Crystal record: TaVCo6 (Cmme)

This crystal was modelled from VNi3 (I4/mmm) by replacing Ni by Co, then making a 2 + 2 superlattice of V and Ta (110) planes.

Method
The geometry is from PBEsol (VASP, 500 eV cutoff) under symmetry constraints. Values from the machine-learned potential MACE-MPA-0 follow a separate relaxation.

Computing times, on virtual CPUs of a shared server
Method | k-points | One run
PBEsol (VASP) | 8×8×3 | 4 min on 16 CPUs
MACE-MPA-0 | n/a | under 1 s on 1 CPU
One run is the wall time to compute the 16-atom cell from scratch, at fixed geometry with those k-points, plus any analysis of its bands, orbitals and charges, which differs between methods.

The density of states is a broadened average over interpolated bands, and can be 20% or more from the value at the Fermi level itself. The spins were started parallel, and another order may lie lower.

Structure
The crystal is orthorhombic (Cmme). Its primitive cell in POSCAR format:
TaVCo6
1.0
1.4913 -4.0995 0
-4.3623 -0.0033 0
0 0 -10.0129
Ta V Co
2 2 12
Direct
0 0 0.001
0.5 0.5 0.749
0 0 0.4998
0.5 0.5 0.2502
0.5 0 0.875
0.5 0 0.375
0 0.5 0.1328
0 0.5 0.6172
0 0.5 0.875
0 0.5 0.375
0.5 0 0.1328
0.5 0 0.6172
0.5 0.5 0.0076
0.5 0.5 0.4921
0 0 0.2579
0 0 0.7424

Properties
Formation energy (eV/atom): PBEsol gives −0.158, MACE-MPA-0 gives −0.119
Spin moment per atom (μB): PBEsol gives 0.51
Volume per atom (Å³): PBEsol gives 11.19, MACE-MPA-0 gives 11.76
Bulk modulus (GPa): MACE-MPA-0 gives 210
Density of states within 0.4 eV of E_F (states/eV per atom): PBEsol gives 1.17

It has no band gap in PBEsol, and the states at the Fermi level are mainly Co d.

Stability
At 0 K, MACE-MPA-0 finds no imaginary vibration in a supercell of 64 atoms.